Relaxed structures: Hf2NbGa

Films of Hf2NbGa with (110) faces were cut to different thicknesses. Each has the bulk's composition, and bare surfaces. The in-plane lattice was held at the bulk's, and all atoms relaxed.

Hf2NbGa (P4/mmm), relaxed in PBEsol:
{"group": "P4/mmm", "cell": {"a": 3.436, "c": 6.286}, "sites": [["Ga", "1d", 0.5, 0.5, 0.5], ["Hf", "2g", 0, 0, 0.2512], ["Nb", "1c", 0.5, 0.5, 0]]}

The (110) surface of Hf2NbGa (P4/mmm), 4.9 Å film, relaxed in r2SCAN:
8
Lattice="6.3915 0 0 0 4.89 0 0 0 15.4295" pbc="T T F"
Ga 3.196 0 6.39
Hf 1.628 2.445 6.523
Hf 4.763 2.445 6.523
Nb 0 0 6.698
Nb 0 2.445 8.732
Hf 1.628 0 8.907
Hf 4.763 0 8.907
Ga 3.196 2.445 9.039

The (110) surface of Hf2NbGa (P4/mmm), 4.9 Å film, relaxed in PBEsol:
8
Lattice="6.2864 0 0 0 4.859 0 0 0 15.4295" pbc="T T F"
Ga 3.143 0 6.417
Hf 1.595 2.429 6.518
Hf 4.692 2.429 6.518
Nb 0 0 6.71
Nb 0 2.429 8.72
Hf 1.595 0 8.911
Hf 4.692 0 8.911
Ga 3.143 2.429 9.012

The (110) surface of Hf2NbGa (P4/mmm), 7.3 Å film, relaxed in r2SCAN:
12
Lattice="6.3915 0 0 0 4.89 0 0 0 17.859" pbc="T T F"
Ga 3.196 0 6.311
Hf 1.614 2.445 6.541
Hf 4.777 2.445 6.541
Nb 0 0 6.556
Hf 1.592 0 8.929
Hf 4.8 0 8.929
Nb 0 2.445 8.929
Ga 3.196 2.445 8.929
Nb 0 0 11.303
Hf 1.614 2.445 11.318
Hf 4.777 2.445 11.318
Ga 3.196 0 11.548

The (110) surface of Hf2NbGa (P4/mmm), 7.3 Å film, relaxed in PBEsol:
12
Lattice="6.2864 0 0 0 4.859 0 0 0 17.859" pbc="T T F"
Ga 3.143 0 6.316
Hf 1.583 2.429 6.544
Hf 4.703 2.429 6.544
Nb 0 0 6.608
Hf 1.578 0 8.929
Hf 4.708 0 8.929
Nb 0 2.429 8.929
Ga 3.143 2.429 8.929
Nb 0 0 11.251
Hf 1.583 2.429 11.315
Hf 4.703 2.429 11.315
Ga 3.143 0 11.543

The (110) surface of Hf2NbGa (P4/mmm), 9.7 Å film, relaxed in r2SCAN:
16
Lattice="6.3915 0 0 0 4.89 0 0 0 20.2885" pbc="T T F"
Ga 3.196 0 6.351
Hf 1.614 2.445 6.545
Hf 4.778 2.445 6.545
Nb 0 0 6.576
Hf 1.601 0 8.92
Hf 4.791 0 8.92
Nb 0 2.445 8.928
Ga 3.196 2.445 8.94
Ga 3.196 0 11.348
Nb 0 0 11.36
Hf 1.601 2.445 11.369
Hf 4.791 2.445 11.369
Hf 1.614 0 13.743
Hf 4.778 0 13.743
Nb 0 2.445 13.712
Ga 3.196 2.445 13.938

The (110) surface of Hf2NbGa (P4/mmm), 9.7 Å film, relaxed in PBEsol:
16
Lattice="6.2864 0 0 0 4.859 0 0 0 20.2885" pbc="T T F"
Ga 3.143 0 6.374
Hf 1.585 2.429 6.547
Hf 4.701 2.429 6.547
Nb 0 0 6.638
Hf 1.582 0 8.933
Hf 4.705 0 8.933
Nb 0 2.429 8.932
Ga 3.143 2.429 8.925
Nb 0 0 11.356
Ga 3.143 0 11.364
Hf 1.582 2.429 11.356
Hf 4.705 2.429 11.356
Hf 1.585 0 13.742
Hf 4.701 0 13.742
Nb 0 2.429 13.65
Ga 3.143 2.429 13.914

The (110) surface of Hf2NbGa (P4/mmm), 12.1 Å film, relaxed in r2SCAN:
20
Lattice="6.3915 0 0 0 4.89 0 0 0 22.718" pbc="T T F"
Ga 3.196 0 6.347
Hf 1.613 2.445 6.521
Hf 4.778 2.445 6.521
Nb 0 0 6.592
Hf 1.608 0 8.925
Hf 4.783 0 8.925
Nb 0 2.445 8.896
Ga 3.196 2.445 8.93
Nb 0 0 11.359
Ga 3.196 0 11.359
Hf 1.586 2.445 11.359
Hf 4.805 2.445 11.359
Hf 1.608 0 13.793
Hf 4.783 0 13.793
Nb 0 2.445 13.822
Ga 3.196 2.445 13.788
Nb 0 0 16.126
Hf 1.613 2.445 16.197
Hf 4.778 2.445 16.197
Ga 3.196 0 16.371

The (110) surface of Hf2NbGa (P4/mmm), 12.1 Å film, relaxed in PBEsol:
20
Lattice="6.2864 0 0 0 4.859 0 0 0 22.718" pbc="T T F"
Ga 3.143 0 6.37
Hf 1.583 2.429 6.538
Hf 4.703 2.429 6.538
Nb 0 0 6.654
Hf 1.589 0 8.944
Hf 4.697 0 8.944
Nb 0 2.429 8.904
Ga 3.143 2.429 8.932
Nb 0 0 11.359
Ga 3.143 0 11.359
Hf 1.563 2.429 11.359
Hf 4.723 2.429 11.359
Hf 1.589 0 13.774
Hf 4.697 0 13.774
Nb 0 2.429 13.814
Ga 3.143 2.429 13.786
Nb 0 0 16.064
Hf 1.583 2.429 16.18
Hf 4.703 2.429 16.18
Ga 3.143 0 16.348
